Relaxed structures: Hf3NbCN2

In Hf3NbCN2, every Nb atom was replaced by Ti, V or Zr. Each began in the structure of Hf3NbCN2, and the atoms and the lattice relaxed within its symmetry.

Hf3NbCN2 (I4mm), relaxed in AM05 (VASP):
{"group": "I4mm", "cell": {"a": 4.48, "c": 9.022}, "sites": [["C", "2a", 0, 0, 0.5024], ["Hf", "2a", 0, 0, 0.7388], ["Hf", "4b", 0, 0.5, 0.4987], ["N", "4b", 0, 0.5, 0.2477], ["Nb", "2a", 0, 0, 0.2659]]}

Hf3NbCN2 (I4mm), relaxed in SG4 (VASP):
{"group": "I4mm", "cell": {"a": 4.474, "c": 9.032}, "sites": [["C", "2a", 0, 0, 0.5014], ["Hf", "2a", 0, 0, 0.7387], ["Hf", "4b", 0, 0.5, 0.4988], ["N", "4b", 0, 0.5, 0.2481], ["Nb", "2a", 0, 0, 0.2661]]}

Hf3NbCN2 (I4mm), relaxed in r2SCAN+rVV10 (our DFT code):
{"group": "I4mm", "cell": {"a": 4.501, "c": 9.073}, "sites": [["C", "2a", 0, 0, 0.5022], ["Hf", "2a", 0, 0, 0.7387], ["Hf", "4b", 0, 0.5, 0.4985], ["N", "4b", 0, 0.5, 0.2479], ["Nb", "2a", 0, 0, 0.2662]]}

Hf3NbCN2 (I4mm), relaxed in HSEsol (our DFT code):
{"group": "I4mm", "cell": {"a": 4.472, "c": 9.039}, "sites": [["C", "2a", 0, 0, 0.5017], ["Hf", "2a", 0, 0, 0.7377], ["Hf", "4b", 0, 0.5, 0.4985], ["N", "4b", 0, 0.5, 0.248], ["Nb", "2a", 0, 0, 0.2677]]}

Hf3NbCN2 (I4mm), relaxed in HSE06 (our DFT code):
{"group": "I4mm", "cell": {"a": 4.5, "c": 9.099}, "sites": [["C", "2a", 0, 0, 0.5018], ["Hf", "2a", 0, 0, 0.7374], ["Hf", "4b", 0, 0.5, 0.4984], ["N", "4b", 0, 0.5, 0.2479], ["Nb", "2a", 0, 0, 0.2682]]}

Hf3TiCN2 (I4mm), relaxed in PBEsol (our DFT code):
{"group": "I4mm", "cell": {"a": 4.444, "c": 9.033}, "sites": [["C", "2a", 0, 0, 0.4974], ["Hf", "2a", 0, 0, 0.7395], ["Hf", "4b", 0, 0.5, 0.4991], ["N", "4b", 0, 0.5, 0.2487], ["Ti", "2a", 0, 0, 0.2677]]}

Hf3TiCN2 (I4mm), relaxed in SG4 (VASP):
{"group": "I4mm", "cell": {"a": 4.441, "c": 9.02}, "sites": [["C", "2a", 0, 0, 0.4976], ["Hf", "2a", 0, 0, 0.7396], ["Hf", "4b", 0, 0.5, 0.4991], ["N", "4b", 0, 0.5, 0.2486], ["Ti", "2a", 0, 0, 0.2674]]}

Hf3TiCN2 (I4mm), relaxed in r2SCAN+rVV10 (our DFT code):
{"group": "I4mm", "cell": {"a": 4.46, "c": 9.074}, "sites": [["C", "2a", 0, 0, 0.4978], ["Hf", "2a", 0, 0, 0.7397], ["Hf", "4b", 0, 0.5, 0.4991], ["N", "4b", 0, 0.5, 0.2484], ["Ti", "2a", 0, 0, 0.2677]]}

Hf3TiCN2 (I4mm), relaxed in HSEsol (our DFT code):
{"group": "I4mm", "cell": {"a": 4.433, "c": 9.037}, "sites": [["C", "2a", 0, 0, 0.4966], ["Hf", "2a", 0, 0, 0.7386], ["Hf", "4b", 0, 0.5, 0.4992], ["N", "4b", 0, 0.5, 0.2487], ["Ti", "2a", 0, 0, 0.2691]]}

Hf3TiCN2 (I4mm), relaxed in HSE06 (our DFT code):
{"group": "I4mm", "cell": {"a": 4.462, "c": 9.099}, "sites": [["C", "2a", 0, 0, 0.4967], ["Hf", "2a", 0, 0, 0.7384], ["Hf", "4b", 0, 0.5, 0.4991], ["N", "4b", 0, 0.5, 0.2486], ["Ti", "2a", 0, 0, 0.2695]]}

Hf3VCN2 (I4mm), relaxed in PBEsol (our DFT code):
{"group": "I4mm", "cell": {"a": 4.423, "c": 8.943}, "sites": [["C", "2a", 0, 0, 0.4977], ["Hf", "2a", 0, 0, 0.7388], ["Hf", "4b", 0, 0.5, 0.4979], ["N", "4b", 0, 0.5, 0.2466], ["V", "2a", 0, 0, 0.2746]]}

Hf3VCN2 (I4mm), relaxed in SG4 (VASP):
{"group": "I4mm", "cell": {"a": 4.42, "c": 8.93}, "sites": [["C", "2a", 0, 0, 0.4979], ["Hf", "2a", 0, 0, 0.739], ["Hf", "4b", 0, 0.5, 0.498], ["N", "4b", 0, 0.5, 0.2465], ["V", "2a", 0, 0, 0.2742]]}

Hf3VCN2 (I4mm), relaxed in r2SCAN+rVV10 (our DFT code):
{"group": "I4mm", "cell": {"a": 4.442, "c": 8.969}, "sites": [["C", "2a", 0, 0, 0.4985], ["Hf", "2a", 0, 0, 0.739], ["Hf", "4b", 0, 0.5, 0.4976], ["N", "4b", 0, 0.5, 0.2463], ["V", "2a", 0, 0, 0.2745]]}

Hf3VCN2 (I4mm), relaxed in HSEsol (our DFT code):
{"group": "I4mm", "cell": {"a": 4.417, "c": 8.912}, "sites": [["C", "2a", 0, 0, 0.4977], ["Hf", "2a", 0, 0, 0.7379], ["Hf", "4b", 0, 0.5, 0.4974], ["N", "4b", 0, 0.5, 0.2466], ["V", "2a", 0, 0, 0.2764]]}

Hf3VCN2 (I4mm), relaxed in HSE06 (our DFT code):
{"group": "I4mm", "cell": {"a": 4.449, "c": 8.969}, "sites": [["C", "2a", 0, 0, 0.498], ["Hf", "2a", 0, 0, 0.7377], ["Hf", "4b", 0, 0.5, 0.4972], ["N", "4b", 0, 0.5, 0.2465], ["V", "2a", 0, 0, 0.2768]]}

Hf3ZrCN2 (I4mm), relaxed in PBEsol (our DFT code):
{"group": "I4mm", "cell": {"a": 4.532, "c": 9.163}, "sites": [["C", "2a", 0, 0, 0.5018], ["Hf", "2a", 0, 0, 0.7393], ["Hf", "4b", 0, 0.5, 0.4996], ["N", "4b", 0, 0.5, 0.2496], ["Zr", "2a", 0, 0, 0.2605]]}

Hf3ZrCN2 (I4mm), relaxed in AM05 (VASP):
{"group": "I4mm", "cell": {"a": 4.523, "c": 9.139}, "sites": [["C", "2a", 0, 0, 0.502], ["Hf", "2a", 0, 0, 0.7394], ["Hf", "4b", 0, 0.5, 0.4996], ["N", "4b", 0, 0.5, 0.2495], ["Zr", "2a", 0, 0, 0.2604]]}

Hf3ZrCN2 (I4mm), relaxed in SG4 (VASP):
{"group": "I4mm", "cell": {"a": 4.527, "c": 9.15}, "sites": [["C", "2a", 0, 0, 0.5019], ["Hf", "2a", 0, 0, 0.7394], ["Hf", "4b", 0, 0.5, 0.4996], ["N", "4b", 0, 0.5, 0.2496], ["Zr", "2a", 0, 0, 0.2603]]}

Hf3ZrCN2 (I4mm), relaxed in r2SCAN+rVV10 (our DFT code):
{"group": "I4mm", "cell": {"a": 4.549, "c": 9.209}, "sites": [["C", "2a", 0, 0, 0.502], ["Hf", "2a", 0, 0, 0.7393], ["Hf", "4b", 0, 0.5, 0.4996], ["N", "4b", 0, 0.5, 0.2496], ["Zr", "2a", 0, 0, 0.2603]]}

Hf3ZrCN2 (I4mm), relaxed in HSEsol (our DFT code):
{"group": "I4mm", "cell": {"a": 4.519, "c": 9.189}, "sites": [["C", "2a", 0, 0, 0.5016], ["Hf", "2a", 0, 0, 0.7382], ["Hf", "4b", 0, 0.5, 0.4996], ["N", "4b", 0, 0.5, 0.2497], ["Zr", "2a", 0, 0, 0.2616]]}

Hf3ZrCN2 (I4mm), relaxed in HSE06 (our DFT code):
{"group": "I4mm", "cell": {"a": 4.546, "c": 9.257}, "sites": [["C", "2a", 0, 0, 0.5016], ["Hf", "2a", 0, 0, 0.7379], ["Hf", "4b", 0, 0.5, 0.4996], ["N", "4b", 0, 0.5, 0.2496], ["Zr", "2a", 0, 0, 0.262]]}

Hf3ZrCN2 (I4mm), held on the lattice of Hf3NbCN2, relaxed in r2SCAN (our DFT code):
{"group": "I4mm", "cell": {"a": 4.511, "c": 9.097}, "sites": [["C", "2a", 0, 0, 0.5019], ["Hf", "2a", 0, 0, 0.7405], ["Hf", "4b", 0, 0.5, 0.4996], ["N", "4b", 0, 0.5, 0.2496], ["Zr", "2a", 0, 0, 0.2591]]}

Hf3ZrCN2 (I4mm), held on the lattice of Hf3NbCN2, relaxed in PBEsol (our DFT code):
{"group": "I4mm", "cell": {"a": 4.481, "c": 9.047}, "sites": [["C", "2a", 0, 0, 0.5017], ["Hf", "2a", 0, 0, 0.7407], ["Hf", "4b", 0, 0.5, 0.4996], ["N", "4b", 0, 0.5, 0.2497], ["Zr", "2a", 0, 0, 0.2591]]}

Hf3ZrCN2 (I4mm), held on the lattice of Hf3NbCN2, relaxed in SG4 (VASP):
{"group": "I4mm", "cell": {"a": 4.474, "c": 9.032}, "sites": [["C", "2a", 0, 0, 0.5018], ["Hf", "2a", 0, 0, 0.7409], ["Hf", "4b", 0, 0.5, 0.4996], ["N", "4b", 0, 0.5, 0.2496], ["Zr", "2a", 0, 0, 0.2589]]}

Hf3ZrCN2 (I4mm), held on the lattice of Hf3NbCN2, relaxed in r2SCAN+rVV10 (our DFT code):
{"group": "I4mm", "cell": {"a": 4.501, "c": 9.073}, "sites": [["C", "2a", 0, 0, 0.5019], ["Hf", "2a", 0, 0, 0.7409], ["Hf", "4b", 0, 0.5, 0.4996], ["N", "4b", 0, 0.5, 0.2496], ["Zr", "2a", 0, 0, 0.2587]]}

Hf3ZrCN2 (I4mm), held on the lattice of Hf3NbCN2, relaxed in HSEsol (our DFT code):
{"group": "I4mm", "cell": {"a": 4.472, "c": 9.038}, "sites": [["C", "2a", 0, 0, 0.5015], ["Hf", "2a", 0, 0, 0.74], ["Hf", "4b", 0, 0.5, 0.4996], ["N", "4b", 0, 0.5, 0.2497], ["Zr", "2a", 0, 0, 0.2599]]}

Hf3ZrCN2 (I4mm), held on the lattice of Hf3NbCN2, relaxed in HSE06 (our DFT code):
{"group": "I4mm", "cell": {"a": 4.5, "c": 9.099}, "sites": [["C", "2a", 0, 0, 0.5015], ["Hf", "2a", 0, 0, 0.7397], ["Hf", "4b", 0, 0.5, 0.4996], ["N", "4b", 0, 0.5, 0.2497], ["Zr", "2a", 0, 0, 0.2602]]}
